Relaxed structures: PtSn2

Films of PtSn2 with (311) faces were cut to different thicknesses. Each has the bulk's composition, and bare surfaces. The in-plane lattice was held at the bulk's, and all atoms relaxed.

The (311) surface of PtSn2 (Fm-3m), 3.9 Å film, relaxed in r2SCAN:
6
Lattice="7.9414 0 0 -1.3236 4.3898 0 0 0 15.9206" pbc="T T F"
Sn 0.818 2.641 6.293
Sn 5.054 3.918 7.095
Pt 6.683 2.015 7.792
Pt 2.582 3.173 8.129
Sn 4.211 1.27 8.825
Sn 0.505 2.547 9.627

The (311) surface of PtSn2 (Fm-3m), 3.9 Å film, relaxed in PBEsol:
6
Lattice="7.9091 0 0 -1.3182 4.3719 0 0 0 15.9206" pbc="T T F"
Sn 0.791 2.623 6.29
Sn 5.04 3.904 7.107
Pt 6.655 2.007 7.82
Pt 2.572 3.16 8.101
Sn 4.187 1.263 8.814
Sn 0.527 2.544 9.631

The (311) surface of PtSn2 (Fm-3m), 3.9 Å film, relaxed in r2SCAN+rVV10:
6
Lattice="7.9069 0 0 -1.3178 4.3707 0 0 0 15.9206" pbc="T T F"
Sn 0.816 2.63 6.289
Sn 5.028 3.9 7.081
Pt 6.657 2.007 7.793
Pt 2.568 3.158 8.127
Sn 4.196 1.265 8.84
Sn 0.502 2.535 9.632

The (311) surface of PtSn2 (Fm-3m), 5.8 Å film, relaxed in r2SCAN:
9
Lattice="7.9414 0 0 -1.3236 4.3898 0 0 0 17.8677" pbc="T T F"
Sn 0.21 2.458 6.604
Pt 2.724 3.216 7.333
Sn 5.462 4.041 7.336
Sn 4.06 1.224 8.33
Pt 6.618 1.995 8.934
Sn 1.234 2.767 9.538
Pt 2.57 0.775 10.535
Sn 6.45 4.339 10.531
Sn 5.084 1.533 11.264

The (311) surface of PtSn2 (Fm-3m), 5.8 Å film, relaxed in PBEsol:
9
Lattice="7.9091 0 0 -1.3182 4.3719 0 0 0 17.8677" pbc="T T F"
Sn 0.21 2.448 6.616
Pt 2.709 3.202 7.328
Sn 5.431 4.022 7.345
Sn 4.04 1.218 8.329
Pt 6.591 1.987 8.934
Sn 1.233 2.756 9.539
Pt 2.563 0.773 10.54
Sn 6.433 4.324 10.523
Sn 5.063 1.526 11.252

The (311) surface of PtSn2 (Fm-3m), 5.8 Å film, relaxed in r2SCAN+rVV10:
9
Lattice="7.9069 0 0 -1.3178 4.3707 0 0 0 17.8677" pbc="T T F"
Sn 0.206 2.446 6.604
Pt 2.712 3.202 7.329
Sn 5.438 4.024 7.337
Sn 4.041 1.218 8.336
Pt 6.589 1.987 8.934
Sn 1.231 2.755 9.532
Pt 2.559 0.772 10.539
Sn 6.422 4.32 10.531
Sn 5.066 1.527 11.264

The (311) surface of PtSn2 (Fm-3m), 7.8 Å film, relaxed in r2SCAN:
12
Lattice="7.9414 0 0 -1.3236 4.3898 0 0 0 19.8148" pbc="T T F"
Sn 0.252 2.47 6.626
Sn 5.427 4.031 7.182
Pt 2.762 3.227 7.378
Sn 4.07 1.227 8.46
Pt 6.672 2.012 8.929
Sn 1.353 2.802 9.595
Sn 6.589 4.381 10.219
Pt 2.593 0.782 10.886
Sn 5.195 1.566 11.355
Pt 5.18 3.956 12.437
Sn 2.514 3.153 12.633
Sn 1.072 0.323 13.189

The (311) surface of PtSn2 (Fm-3m), 7.8 Å film, relaxed in PBEsol:
12
Lattice="7.9091 0 0 -1.3182 4.3719 0 0 0 19.8148" pbc="T T F"
Sn 0.25 2.46 6.64
Sn 5.395 4.011 7.202
Pt 2.743 3.212 7.374
Sn 4.042 1.219 8.464
Pt 6.637 2.001 8.927
Sn 1.347 2.791 9.598
Sn 6.562 4.363 10.216
Pt 2.591 0.781 10.888
Sn 5.185 1.563 11.35
Pt 5.166 3.942 12.441
Sn 2.514 3.143 12.613
Sn 1.068 0.322 13.175

The (311) surface of PtSn2 (Fm-3m), 7.8 Å film, relaxed in r2SCAN+rVV10:
12
Lattice="7.9069 0 0 -1.3178 4.3707 0 0 0 19.8148" pbc="T T F"
Sn 0.247 2.458 6.627
Sn 5.405 4.014 7.189
Pt 2.749 3.213 7.375
Sn 4.049 1.221 8.465
Pt 6.64 2.002 8.934
Sn 1.345 2.79 9.59
Sn 6.562 4.362 10.225
Pt 2.584 0.779 10.881
Sn 5.176 1.561 11.35
Pt 5.158 3.939 12.44
Sn 2.502 3.138 12.626
Sn 1.071 0.323 13.188

The (311) surface of PtSn2 (Fm-3m), 9.7 Å film, relaxed in r2SCAN:
15
Lattice="7.9414 0 0 -1.3236 4.3898 0 0 0 21.7619" pbc="T T F"
Sn 0.235 2.465 6.574
Sn 5.445 4.036 7.283
Pt 2.777 3.232 7.354
Sn 4.069 1.227 8.439
Pt 6.673 2.012 8.98
Sn 1.299 2.786 9.496
Sn 6.587 4.381 10.386
Pt 2.647 0.798 10.881
Sn 5.325 1.605 11.376
Sn 2.671 3.2 12.266
Pt 5.239 3.974 12.782
Sn 1.225 0.369 13.323
Pt 1.194 2.754 14.407
Sn 6.467 1.95 14.479
Sn 3.736 3.521 15.188

The (311) surface of PtSn2 (Fm-3m), 9.7 Å film, relaxed in PBEsol:
15
Lattice="7.9091 0 0 -1.3182 4.3719 0 0 0 21.7619" pbc="T T F"
Sn 0.236 2.456 6.585
Sn 5.414 4.017 7.302
Pt 2.756 3.216 7.356
Sn 4.042 1.219 8.451
Pt 6.637 2.001 8.973
Sn 1.287 2.773 9.503
Sn 6.557 4.362 10.385
Pt 2.636 0.795 10.881
Sn 5.307 1.6 11.377
Sn 2.667 3.189 12.259
Pt 5.227 3.961 12.789
Sn 1.231 0.371 13.311
Pt 1.198 2.746 14.406
Sn 6.45 1.945 14.46
Sn 3.718 3.506 15.176

The (311) surface of PtSn2 (Fm-3m), 9.7 Å film, relaxed in r2SCAN+rVV10:
15
Lattice="7.9069 0 0 -1.3178 4.3707 0 0 0 21.7619" pbc="T T F"
Sn 0.23 2.453 6.583
Sn 5.422 4.019 7.291
Pt 2.764 3.218 7.355
Sn 4.048 1.221 8.448
Pt 6.641 2.002 8.988
Sn 1.295 2.775 9.497
Sn 6.559 4.362 10.387
Pt 2.636 0.795 10.881
Sn 5.301 1.598 11.375
Sn 2.658 3.186 12.264
Pt 5.219 3.958 12.774
Sn 1.223 0.369 13.314
Pt 1.189 2.743 14.407
Sn 6.438 1.941 14.471
Sn 3.723 3.507 15.178
